Orthorhombic TiVNb2O8 from first principles

This crystal was derived from VNbO4 (Cmmm; itself made from VO2 by substitution) by replacing 50% of the V by Ti in an ordered pattern.

How was it computed?
Structure relaxed by PBEsol in the program VASP. Relaxed separately: the machine-learned potential SevenNet-0 and PBE (our DFT code).

Computing times, on virtual CPUs of a shared Intel Xeon (Granite Rapids) server
Method | k-points | One run
PBEsol (VASP) | 7×7×7 | not given
PBE (our DFT code) | 7×7×7 | 2.3 min on 2 CPUs
HSE06 (our DFT code) | 4×4×4 | 6.8 min on 2 CPUs
SevenNet-0 | n/a | under 1 s on 1 CPU
One run is the wall time to compute the 12-atom cell from scratch, at fixed geometry with those k-points, plus any analysis of its bands, orbitals and charges, which differs between methods.

The density of states is a broadened average over interpolated bands, and can be 20% or more from the value at the Fermi level itself. The spins were started parallel, and another order may lie lower.

Where are the atoms?
The crystal is orthorhombic (Immm). Its primitive cell in extended XYZ format, in Å:
12
Lattice="3.2978 -2.963 3.3482 -3.2978 -2.963 3.3482 3.2978 -2.963 -3.3482" pbc="T T T"
O 1.305 -5.915 3.348
O 1.305 -2.974 3.348
O 1.993 -2.952 0
O -1.305 -2.974 3.348
O 0 -4.444 1.362
O 0 -1.481 1.373
O 3.298 -7.407 1.987
O 3.298 -4.444 1.975
Ti 0 -4.444 3.348
V 3.298 -4.444 0
Nb 0 -0.013 0
Nb 0 -2.95 0

What is known of its stability?
At 0 K, SevenNet-0 finds it unstable, with imaginary vibration at the zone centre (down to 49i cm⁻¹). Its PBEsol energy of mixing from VNbO4 and TiNbO4 in the Cmmm structure is −8 meV/atom.

What does the calculation predict?
Property | PBEsol | SevenNet-0 | PBE
Formation energy (eV/atom) | −2.757 | n/a | −2.631
Spin moment per atom (μB) | 0.20 | n/a | 0.21
Volume per atom (Å³) | 10.91 | 11.66 | 11.26
Bulk modulus (GPa) | n/a | 157 | n/a
Density of states within 0.4 eV of E_F (states/eV per atom) | 0.47 | n/a | 0.47

It has no band gap in PBEsol, and the states at the Fermi level are mainly V d and Nb d. r2SCAN in our DFT code has no result, as it didn't converge within the allowed steps.